Relaxed structures: Ti3Ir2Zn3

Films of Ti3Ir2Zn3 with (10-10) faces were cut to different thicknesses. Each has the bulk's composition, and bare surfaces. Indices refer to the conventional cell of the ordered crystal (P-62m). The in-plane lattice was held at the bulk's, and all atoms relaxed.

The (10-10) surface of Ti3Ir2Zn3 (P-62m), 6.0 Å film, relaxed in r2SCAN:
8
Lattice="2.9522 0 0 0 6.9934 0 0 0 17.9517" pbc="T T F"
Ti 0 1.864 6.811
Ir 1.476 6.89 6.944
Zn 1.476 4.328 7.429
Zn 1.476 2.213 8.976
Ti 0 6.59 8.976
Zn 1.476 4.328 10.522
Ir 1.476 6.89 11.008
Ti 0 1.864 11.141

The (10-10) surface of Ti3Ir2Zn3 (P-62m), 6.0 Å film, relaxed in PBEsol:
8
Lattice="2.9315 0 0 0 6.9509 0 0 0 17.9517" pbc="T T F"
Ti 0 1.864 6.815
Ir 1.466 6.857 6.946
Zn 1.466 4.303 7.477
Zn 1.466 2.171 8.976
Ti 0 6.534 8.976
Zn 1.466 4.303 10.475
Ir 1.466 6.857 11.005
Ti 0 1.864 11.136

The (10-10) surface of Ti3Ir2Zn3 (P-62m), 12.0 Å film, relaxed in r2SCAN:
16
Lattice="2.9522 0 0 0 6.9934 0 0 0 23.9711" pbc="T T F"
Ti 0 1.722 6.836
Ir 1.476 6.755 6.805
Zn 1.476 4.194 7.558
Ti 0 6.532 8.879
Zn 1.476 2.071 9.094
Zn 1.476 4.419 10.351
Ir 1.476 0.106 10.923
Ti 0 2.174 11.476
Ti 0 5.67 12.495
Ir 1.476 3.602 13.048
Zn 1.476 0.923 13.62
Zn 1.476 5.568 14.877
Ti 0 3.035 15.092
Zn 1.476 0.698 16.413
Ti 0 5.219 17.135
Ir 1.476 3.258 17.166

The (10-10) surface of Ti3Ir2Zn3 (P-62m), 12.0 Å film, relaxed in PBEsol:
16
Lattice="2.9315 0 0 0 6.9509 0 0 0 23.9711" pbc="T T F"
Ir 1.466 6.72 6.835
Ti 0 1.725 6.851
Zn 1.466 4.171 7.58
Ti 0 6.474 8.898
Zn 1.466 2.054 9.099
Zn 1.466 4.393 10.368
Ir 1.466 0.103 10.928
Ti 0 2.163 11.469
Ti 0 5.639 12.502
Ir 1.466 3.579 13.043
Zn 1.466 0.917 13.603
Zn 1.466 5.529 14.872
Ti 0 2.999 15.073
Zn 1.466 0.696 16.391
Ir 1.466 3.244 17.136
Ti 0 5.201 17.12

The (10-10) surface of Ti3Ir2Zn3 (P-62m), 18.1 Å film, relaxed in r2SCAN:
24
Lattice="2.9522 0 0 0 6.9934 0 0 0 29.9905" pbc="T T F"
Ti 0 1.702 6.805
Ir 1.476 6.737 6.796
Zn 1.476 4.165 7.516
Ti 0 6.489 8.865
Zn 1.476 2.026 9.064
Zn 1.476 4.38 10.308
Ir 1.476 0.062 10.914
Ti 0 2.121 11.449
Ti 0 5.618 12.483
Ir 1.476 3.566 12.985
Zn 1.476 0.849 13.627
Ti 0 2.968 14.995
Zn 1.476 5.523 14.995
Zn 1.476 0.849 16.364
Ir 1.476 3.566 17.005
Ti 0 5.618 17.507
Ti 0 2.121 18.542
Ir 1.476 0.062 19.077
Zn 1.476 4.38 19.683
Zn 1.476 2.026 20.926
Ti 0 6.489 21.125
Zn 1.476 4.165 22.475
Ti 0 1.702 23.185
Ir 1.476 6.737 23.195

The (10-10) surface of Ti3Ir2Zn3 (P-62m), 18.1 Å film, relaxed in PBEsol:
24
Lattice="2.9315 0 0 0 6.9509 0 0 0 29.9905" pbc="T T F"
Ti 0 1.705 6.844
Ir 1.466 6.701 6.846
Zn 1.466 4.143 7.573
Ti 0 6.434 8.904
Zn 1.466 2.006 9.092
Zn 1.466 4.355 10.346
Ir 1.466 0.06 10.94
Ti 0 2.112 11.463
Ti 0 5.592 12.515
Ir 1.466 3.545 12.998
Zn 1.466 0.848 13.627
Ti 0 2.933 14.995
Zn 1.466 5.478 14.995
Zn 1.466 0.848 16.363
Ir 1.466 3.545 16.992
Ti 0 5.592 17.475
Ti 0 2.112 18.528
Ir 1.466 0.06 19.051
Zn 1.466 4.355 19.644
Zn 1.466 2.006 20.899
Ti 0 6.434 21.087
Zn 1.466 4.143 22.418
Ti 0 1.705 23.146
Ir 1.466 6.701 23.144
